Relaxed structures: Cr3Sn

In Cr3Sn, every Cr atom was replaced by V, Fe, Nb or Mo. Each began in the structure of Cr3Sn, and the atoms and the lattice relaxed within its symmetry.

V3Sn (Pm-3n), relaxed in r2SCAN (VASP):
{"group": "Pm-3n", "cell": {"a": 4.94}, "sites": [["Sn", "2a", 0, 0, 0], ["V", "6c", 0, 0.5, 0.25]]}

Fe3Sn (Pm-3n), spin-polarized, relaxed in PBEsol (GPAW):
{"group": "Pm-3n", "cell": {"a": 4.759}, "sites": [["Fe", "6c", 0, 0.5, 0.25], ["Sn", "2a", 0, 0, 0]]}

Mo3Sn (Pm-3n), relaxed in r2SCAN (VASP):
{"group": "Pm-3n", "cell": {"a": 5.099}, "sites": [["Mo", "6c", 0, 0.5, 0.25], ["Sn", "2a", 0, 0, 0]]}

Mo3Sn (Pm-3n), relaxed in PBEsol (GPAW):
{"group": "Pm-3n", "cell": {"a": 5.06}, "sites": [["Mo", "6c", 0, 0.5, 0.25], ["Sn", "2a", 0, 0, 0]]}

Mo3Sn (Pm-3n), held on the lattice of Cr3Sn, relaxed in r2SCAN (VASP):
{"group": "Pm-3n", "cell": {"a": 4.752}, "sites": [["Mo", "6c", 0, 0.5, 0.25], ["Sn", "2a", 0, 0, 0]]}

Mo3Sn (Pm-3n), held on the lattice of Cr3Sn, relaxed in PBEsol (GPAW):
{"group": "Pm-3n", "cell": {"a": 4.733}, "sites": [["Mo", "6c", 0, 0.5, 0.25], ["Sn", "2a", 0, 0, 0]]}
